Computed properties of YSc3Ga3N7 (R3m)

This crystal was derived from YSc3In3N7 (R3m; itself made from ScN by substitution) by replacing In by Ga.

How was it computed?
We optimised the atoms and lattice with plane-wave PBEsol in VASP, keeping the symmetry. We then ran r2SCAN (VASP) on the result. For comparison we relaxed it with the machine-learned potential PET-OMAD-S.

Computing times, on virtual CPUs of a shared server
Method | k-points | One run
PBEsol (VASP) | 8×8×8 | 3.3 min on 4 CPUs
r2SCAN (VASP) | 8×8×8 | 23 min on 6 CPUs
PET-OMAD-S | n/a | under 1 s on 1 CPU
One run is the wall time to compute the 14-atom cell from scratch, at fixed geometry with those k-points, plus any analysis of its bands, orbitals and charges, which differs between methods.

A machine-learned potential finds that this structure, once disturbed, distorts and gains at least 23 meV per atom.

Where are the atoms?
The crystal is trigonal (R3m). Its primitive cell in POSCAR format:
YSc3Ga3N7
1.0
-3.1536 0 0
1.5768 -2.7311 0
1.5768 0.9104 17.6641
N Sc Y Ga
7 3 1 3
Direct
0.2785 0.6393 0.9178
0.8556 0.9278 0.7834
0.4325 0.2163 0.6488
0.0025 0.5013 0.5038
0.5726 0.7863 0.359
0.1509 0.0754 0.2263
0.7084 0.3542 0.0627
0.9925 0.9963 0.9888
0.7179 0.8589 0.5768
0.2866 0.1433 0.4299
0.4302 0.7151 0.1453
0.5674 0.2837 0.8511
0.1431 0.5715 0.7146
0.8612 0.4306 0.2918

What is known of its stability?
At 0 K, PET-OMAD-S finds it unstable, with imaginary vibration at the zone centre (down to 98i cm⁻¹).

What does the calculation predict?
Property | Method and value
Band gap (eV) | PBEsol gives 0.61, r2SCAN gives 1.09
Formation energy (eV/atom) | PBEsol gives −1.181, PET-OMAD-S gives −1.184
Volume per atom (Å³) | PBEsol gives 10.87, PET-OMAD-S gives 10.84
Harmonic-mean electron mass (m_e) | PBEsol gives 0.350, r2SCAN gives 0.408

In PBEsol the gap is indirect; the valence edge is mainly N p; the conduction edge is mainly Sc d and Y d.